Hf4Te5S3 (Cm)

Hf4Te5S3 was derived from HfS2 (P-3m1) by replacing 62.5% of the S by Te in an ordered pattern.

How was it computed?
We optimised the atoms and lattice with plane-wave r2SCAN+D3(BJ) in our DFT code, keeping the symmetry. We then ran the hybrid HISS (our DFT code) on the result. For comparison we relaxed it with rVV10 (our DFT code).

Computing times, on virtual CPUs of a shared AMD EPYC server
Method | k-points | One run
r2SCAN+D3(BJ) (our DFT code) | 5×5×5 | 6.3 min on 2 CPUs
r2SCAN+D3(BJ) (VASP) | 5×5×5 | not given
rVV10 (our DFT code) | 5×5×5 | 3.2 min on 2 CPUs
r2SCAN+D3(BJ)-ATM (our DFT code) | 5×5×5 | 2.3 min on 2 CPUs
TM (VASP) | 5×5×5 | not given
HISS (our DFT code) | 5×5×5 | 19 min on 12 CPUs
HSE06+D3(BJ) (our DFT code) | 5×5×5 | 13 min on 12 CPUs
One run is the wall time to compute the 12-atom cell from scratch, at fixed geometry with those k-points, plus any analysis of its bands, orbitals and charges, which differs between methods.

Spin-orbit coupling is left out of the properties listed below, though the crystal holds Te. The formation energy's elemental references include the S8 molecule. HISS is a doubly range-separated hybrid on PBE, with exact exchange only at middle range.

Where are the atoms?
The crystal is monoclinic (Cm). Its primitive cell in extended XYZ format, in Å:
12
Lattice="-0.1344 0.0776 -6.6782 3.822 -6.6251 0.1694 -3.8265 -6.6277 0" pbc="T T T"
Te -0.185 -10.944 -4.717
Te 1.732 -7.623 -4.717
Te -2.081 -7.636 -4.898
Te -1.886 -5.536 -1.825
Te 0.025 -2.226 -1.825
S -0.172 -4.319 -5.356
S 0.027 -8.852 -1.219
S 1.963 -5.552 -1.278
Hf 3.786 -6.604 0.12
Hf 1.771 -9.86 -6.509
Hf 1.917 -3.371 0.009
Hf 0.051 -6.603 0.009

What does the calculation predict?
Property | r2SCAN+D3(BJ) | HISS | rVV10
Band gap (eV) | 0.00 | 0.24 | 0.00
Formation energy (eV/atom) | −1.301 | n/a | −1.088
Volume per atom (Å³) | 28.19 | n/a | 28.65

It has no band gap in r2SCAN+D3(BJ).

What is known of its stability?
Its r2SCAN+D3(BJ) energy of mixing from HfS2 and HfTe2 in the P-3m1 structure is +25 meV/atom.